Relaxed structures: Sn4PbS3Te2

Films of Sn4PbS3Te2 with (11-20) faces were cut to different thicknesses. Each has the bulk's composition, and bare surfaces. The in-plane lattice was held at the bulk's, and all atoms relaxed.

The (11-20) surface of Sn4PbS3Te2 (R3m), 4.3 Å film, relaxed in PBE:
20
Lattice="17.8737 0.0003 0 -1.0418 7.4008 0 0 0 15.1575" pbc="T T F"
Te 4.692 4.537 6.422
Te 8.138 7.303 6.449
Sn 14.126 0.685 6.516
Pb 17.163 3.799 6.478
Sn 10.181 4.994 6.556
Sn 2.369 7.09 6.626
Sn 6.825 2.303 6.746
S 12.309 2.658 7.034
S 1.538 1.622 7.115
S 15.233 5.714 7.055
S 1.018 5.323 8.043
S 15.754 2.014 8.103
S 11.788 6.358 8.123
Sn 6.305 6.004 8.411
Sn 2.889 3.389 8.532
Sn 10.702 1.294 8.602
Sn 13.605 4.386 8.641
Pb 17.684 0.099 8.679
Te 5.213 0.837 8.736
Te 8.659 3.603 8.709

The (11-20) surface of Sn4PbS3Te2 (R3m), 6.5 Å film, relaxed in PBE:
30
Lattice="17.8737 0.0003 0 -1.0418 7.4008 0 0 0 17.3151" pbc="T T F"
Te 8.226 7.273 6.417
Sn 6.613 2.331 6.525
Te 4.797 4.422 6.461
Pb 17.125 3.877 6.633
Sn 2.039 6.809 6.627
Sn 14.123 0.979 6.686
S 1.609 1.354 6.749
Sn 10.218 5.376 6.695
S 15.296 5.65 6.716
S 12.422 2.705 6.755
Te 5.123 0.624 8.658
Sn 10.859 1.453 8.658
S 15.744 2.291 8.658
Sn 2.991 2.91 8.658
Te 8.536 3.591 8.658
Sn 13.753 4.464 8.658
S 0.902 5.192 8.658
Sn 6.471 5.89 8.658
S 11.799 6.761 8.658
Pb 16.614 7.391 8.658
Sn 14.123 0.979 10.629
S 1.609 1.354 10.566
S 12.422 2.705 10.56
Sn 10.218 5.376 10.62
S 15.296 5.65 10.599
Pb 17.125 3.877 10.683
Sn 2.039 6.809 10.688
Sn 6.613 2.331 10.79
Te 4.797 4.422 10.854
Te 8.226 7.273 10.898

The (11-20) surface of Sn4PbS3Te2 (R3m), 8.6 Å film, relaxed in PBE:
40
Lattice="17.8737 0.0003 0 -1.0418 7.4008 0 0 0 19.4726" pbc="T T F"
Te 4.638 4.442 6.236
Te 8.191 7.36 6.257
Sn 6.751 2.289 6.443
Sn 10.22 5.135 6.398
Sn 14.177 0.845 6.497
Pb 17.143 3.833 6.46
Sn 2.224 6.915 6.545
S 1.488 1.459 6.845
S 12.389 2.797 6.816
S 15.237 5.769 6.904
S 11.769 6.488 8.051
S 15.8 2.131 8.202
S 0.996 5.204 8.169
Sn 6.333 5.949 8.21
Sn 2.917 3.145 8.332
Sn 10.761 1.375 8.392
Te 8.585 3.579 8.434
Te 5.229 0.779 8.502
Sn 13.628 4.471 8.521
Pb 17.716 0.047 8.623
Pb 17.196 3.748 10.849
Sn 14.149 0.771 10.952
Te 4.708 4.479 10.971
Te 8.065 7.279 11.038
Sn 10.24 5.075 11.081
Sn 2.396 6.845 11.141
S 1.517 1.504 11.304
Sn 6.854 2.248 11.263
S 15.279 5.831 11.271
S 12.29 2.787 11.421
S 15.758 2.069 12.568
S 0.967 5.159 12.628
S 11.868 6.497 12.656
Sn 2.745 3.215 12.927
Pb 17.664 0.133 13.013
Sn 13.657 4.546 12.975
Sn 6.23 5.989 13.029
Sn 10.741 1.435 13.075
Te 5.159 0.742 13.237
Te 8.712 3.66 13.215
